Relaxed structures: Ca2Pd2TeSeO12

In Ca2Pd2TeSeO12, every Ca atom was replaced by Mg, Sr or Ba. Each began in the structure of Ca2Pd2TeSeO12, and the atoms and the lattice relaxed within its symmetry.

Ca2Pd2TeSeO12 (C2), relaxed in r2SCAN+rVV10:
{"group": "C2", "cell": {"a": 11.202, "b": 8.789, "c": 5.064, "beta": 116.85}, "sites": [["Ca", "4c", 0.25, 0.25, 0.2513], ["O", "4c", 0.1027, 0.0572, 0.2678], ["O", "4c", 0.1035, 0.7663, 0.2344], ["O", "4c", 0.1036, 0.9253, 0.8101], ["O", "4c", 0.1081, 0.4325, 0.2944], ["O", "4c", 0.1082, 0.2514, 0.7441], ["O", "4c", 0.1085, 0.5674, 0.7821], ["Pd", "2a", 0, 0.5905, 0], ["Pd", "2b", 0, 0.0762, 0.5], ["Se", "2a", 0, 0.9176, 0], ["Te", "2b", 0, 0.4154, 0.5]]}

Mg2Pd2TeSeO12 (C2), relaxed in PBEsol:
{"group": "C2", "cell": {"a": 10.328, "b": 8.674, "c": 5.003, "beta": 118.81}, "sites": [["Mg", "4c", 0.2497, 0.2505, 0.2444], ["O", "4c", 0.1132, 0.0632, 0.2759], ["O", "4c", 0.1137, 0.9219, 0.8123], ["O", "4c", 0.1141, 0.7642, 0.254], ["O", "4c", 0.1175, 0.25, 0.7678], ["O", "4c", 0.1184, 0.575, 0.7866], ["O", "4c", 0.1185, 0.4255, 0.295], ["Pd", "2a", 0, 0.5898, 0], ["Pd", "2b", 0, 0.0768, 0.5], ["Se", "2a", 0, 0.9178, 0], ["Te", "2b", 0, 0.4153, 0.5]]}

Mg2Pd2TeSeO12 (C2), relaxed in r2SCAN:
{"group": "C2", "cell": {"a": 10.314, "b": 8.666, "c": 4.999, "beta": 118.81}, "sites": [["Mg", "4c", 0.2495, 0.2504, 0.2435], ["O", "4c", 0.1127, 0.063, 0.273], ["O", "4c", 0.1134, 0.9209, 0.8134], ["O", "4c", 0.1136, 0.7654, 0.2546], ["O", "4c", 0.1171, 0.2515, 0.7678], ["O", "4c", 0.1179, 0.5747, 0.7837], ["O", "4c", 0.118, 0.4243, 0.2963], ["Pd", "2a", 0, 0.5898, 0], ["Pd", "2b", 0, 0.0767, 0.5], ["Se", "2a", 0, 0.9178, 0], ["Te", "2b", 0, 0.4154, 0.5]]}

Mg2Pd2TeSeO12 (C2), relaxed in r2SCAN+rVV10:
{"group": "C2", "cell": {"a": 10.247, "b": 8.649, "c": 4.988, "beta": 119.0}, "sites": [["Mg", "4c", 0.2497, 0.2504, 0.245], ["O", "4c", 0.1136, 0.0634, 0.2739], ["O", "4c", 0.1142, 0.9207, 0.814], ["O", "4c", 0.1145, 0.7654, 0.2562], ["O", "4c", 0.1178, 0.2513, 0.7693], ["O", "4c", 0.1187, 0.5748, 0.7845], ["O", "4c", 0.1188, 0.4242, 0.2967], ["Pd", "2a", 0, 0.5898, 0], ["Pd", "2b", 0, 0.0768, 0.5], ["Se", "2a", 0, 0.9179, 0], ["Te", "2b", 0, 0.4153, 0.5]]}

Sr2Pd2TeSeO12 (C2), relaxed in PBEsol:
{"group": "C2", "cell": {"a": 11.907, "b": 8.857, "c": 5.103, "beta": 115.36}, "sites": [["O", "4c", 0.0963, 0.0553, 0.2651], ["O", "4c", 0.097, 0.7654, 0.2234], ["O", "4c", 0.0972, 0.9278, 0.8044], ["O", "4c", 0.1017, 0.4361, 0.289], ["O", "4c", 0.102, 0.2502, 0.732], ["O", "4c", 0.1021, 0.5654, 0.7803], ["Pd", "2a", 0, 0.5906, 0], ["Pd", "2b", 0, 0.0762, 0.5], ["Se", "2a", 0, 0.9175, 0], ["Sr", "4c", 0.25, 0.2499, 0.2529], ["Te", "2b", 0, 0.4155, 0.5]]}

Sr2Pd2TeSeO12 (C2), relaxed in r2SCAN:
{"group": "C2", "cell": {"a": 11.972, "b": 8.86, "c": 5.105, "beta": 115.23}, "sites": [["O", "4c", 0.0952, 0.0547, 0.2621], ["O", "4c", 0.0959, 0.7666, 0.2226], ["O", "4c", 0.0962, 0.9273, 0.8053], ["O", "4c", 0.1005, 0.4356, 0.2902], ["O", "4c", 0.101, 0.2517, 0.7303], ["O", "4c", 0.1011, 0.5645, 0.7775], ["Pd", "2a", 0, 0.5907, 0], ["Pd", "2b", 0, 0.0761, 0.5], ["Se", "2a", 0, 0.9174, 0], ["Sr", "4c", 0.2499, 0.2498, 0.2528], ["Te", "2b", 0, 0.4156, 0.5]]}

Sr2Pd2TeSeO12 (C2), relaxed in r2SCAN+rVV10:
{"group": "C2", "cell": {"a": 11.891, "b": 8.84, "c": 5.092, "beta": 115.34}, "sites": [["O", "4c", 0.0959, 0.0549, 0.2627], ["O", "4c", 0.0966, 0.7665, 0.2236], ["O", "4c", 0.097, 0.9271, 0.8058], ["O", "4c", 0.1013, 0.4357, 0.2906], ["O", "4c", 0.1018, 0.2515, 0.7311], ["O", "4c", 0.1019, 0.5645, 0.7784], ["Pd", "2a", 0, 0.5907, 0], ["Pd", "2b", 0, 0.0761, 0.5], ["Se", "2a", 0, 0.9174, 0], ["Sr", "4c", 0.2499, 0.2498, 0.2535], ["Te", "2b", 0, 0.4155, 0.5]]}

Ba2Pd2TeSeO12 (C2), relaxed in PBEsol:
{"group": "C2", "cell": {"a": 12.62, "b": 8.904, "c": 5.128, "beta": 113.95}, "sites": [["Ba", "4c", 0.2499, 0.2497, 0.2549], ["O", "4c", 0.0901, 0.0537, 0.26], ["O", "4c", 0.0907, 0.7655, 0.2146], ["O", "4c", 0.0911, 0.929, 0.7997], ["O", "4c", 0.0953, 0.4382, 0.2845], ["O", "4c", 0.0959, 0.2503, 0.7215], ["O", "4c", 0.0959, 0.5636, 0.7758], ["Pd", "2a", 0, 0.5908, 0], ["Pd", "2b", 0, 0.076, 0.5], ["Se", "2a", 0, 0.9174, 0], ["Te", "2b", 0, 0.4156, 0.5]]}

Ba2Pd2TeSeO12 (C2), relaxed in r2SCAN:
{"group": "C2", "cell": {"a": 12.733, "b": 8.908, "c": 5.131, "beta": 113.74}, "sites": [["Ba", "4c", 0.2498, 0.2496, 0.2547], ["O", "4c", 0.0887, 0.0531, 0.2567], ["O", "4c", 0.0893, 0.7667, 0.2134], ["O", "4c", 0.0898, 0.9285, 0.8004], ["O", "4c", 0.0938, 0.4377, 0.2855], ["O", "4c", 0.0946, 0.5626, 0.7728], ["O", "4c", 0.0946, 0.2518, 0.7193], ["Pd", "2a", 0, 0.5909, 0], ["Pd", "2b", 0, 0.0759, 0.5], ["Se", "2a", 0, 0.9173, 0], ["Te", "2b", 0, 0.4157, 0.5]]}

Ba2Pd2TeSeO12 (C2), relaxed in r2SCAN+rVV10:
{"group": "C2", "cell": {"a": 12.661, "b": 8.882, "c": 5.116, "beta": 113.8}, "sites": [["Ba", "4c", 0.2498, 0.2496, 0.2554], ["O", "4c", 0.0892, 0.0534, 0.2571], ["O", "4c", 0.0898, 0.7667, 0.2144], ["O", "4c", 0.0904, 0.9283, 0.8006], ["O", "4c", 0.0944, 0.4378, 0.2856], ["O", "4c", 0.0952, 0.5627, 0.7735], ["O", "4c", 0.0952, 0.2516, 0.7201], ["Pd", "2a", 0, 0.5909, 0], ["Pd", "2b", 0, 0.0759, 0.5], ["Se", "2a", 0, 0.9173, 0], ["Te", "2b", 0, 0.4156, 0.5]]}

Ba2Pd2TeSeO12 (C2), held on the lattice of Ca2Pd2TeSeO12, relaxed in HSE06:
{"group": "C2", "cell": {"a": 11.323, "b": 8.758, "c": 5.046, "beta": 116.45}, "sites": [["Ba", "4c", 0.2486, 0.2494, 0.2581], ["O", "4c", 0.0983, 0.0496, 0.2698], ["O", "4c", 0.0995, 0.7674, 0.2172], ["O", "4c", 0.1007, 0.9309, 0.8152], ["O", "4c", 0.1053, 0.4456, 0.3008], ["O", "4c", 0.1064, 0.2499, 0.7189], ["O", "4c", 0.1068, 0.5574, 0.7929], ["Pd", "2a", 0, 0.592, 0], ["Pd", "2b", 0, 0.0747, 0.5], ["Se", "2a", 0, 0.9171, 0], ["Te", "2b", 0, 0.4157, 0.5]]}

Ba2Pd2TeSeO12 (C2), held on the lattice of Ca2Pd2TeSeO12, relaxed in PBEsol:
{"group": "C2", "cell": {"a": 11.254, "b": 8.802, "c": 5.072, "beta": 116.77}, "sites": [["Ba", "4c", 0.2483, 0.2495, 0.2581], ["O", "4c", 0.1012, 0.0496, 0.2745], ["O", "4c", 0.1025, 0.7666, 0.219], ["O", "4c", 0.1034, 0.9313, 0.8169], ["O", "4c", 0.1086, 0.4471, 0.3039], ["O", "4c", 0.1096, 0.249, 0.7207], ["O", "4c", 0.11, 0.5571, 0.798], ["Pd", "2a", 0, 0.592, 0], ["Pd", "2b", 0, 0.0747, 0.5], ["Se", "2a", 0, 0.9171, 0], ["Te", "2b", 0, 0.4157, 0.5]]}

Ba2Pd2TeSeO12 (C2), held on the lattice of Ca2Pd2TeSeO12, relaxed in r2SCAN:
{"group": "C2", "cell": {"a": 11.287, "b": 8.806, "c": 5.074, "beta": 116.69}, "sites": [["Ba", "4c", 0.2482, 0.2494, 0.2578], ["O", "4c", 0.1001, 0.0488, 0.2719], ["O", "4c", 0.1014, 0.7676, 0.2179], ["O", "4c", 0.1027, 0.9312, 0.8183], ["O", "4c", 0.1075, 0.4469, 0.3051], ["O", "4c", 0.1087, 0.2504, 0.7183], ["O", "4c", 0.1091, 0.5559, 0.7959], ["Pd", "2a", 0, 0.5921, 0], ["Pd", "2b", 0, 0.0746, 0.5], ["Se", "2a", 0, 0.917, 0], ["Te", "2b", 0, 0.4158, 0.5]]}

Ba2Pd2TeSeO12 (C2), held on the lattice of Ca2Pd2TeSeO12, relaxed in r2SCAN+rVV10:
{"group": "C2", "cell": {"a": 11.202, "b": 8.789, "c": 5.064, "beta": 116.86}, "sites": [["Ba", "4c", 0.2477, 0.2494, 0.2573], ["O", "4c", 0.101, 0.0484, 0.2732], ["O", "4c", 0.1023, 0.7676, 0.2187], ["O", "4c", 0.1038, 0.9314, 0.8197], ["O", "4c", 0.1088, 0.4481, 0.3071], ["O", "4c", 0.1102, 0.2502, 0.7173], ["O", "4c", 0.1105, 0.5551, 0.7984], ["Pd", "2a", 0, 0.5923, 0], ["Pd", "2b", 0, 0.0744, 0.5], ["Se", "2a", 0, 0.9169, 0], ["Te", "2b", 0, 0.4159, 0.5]]}
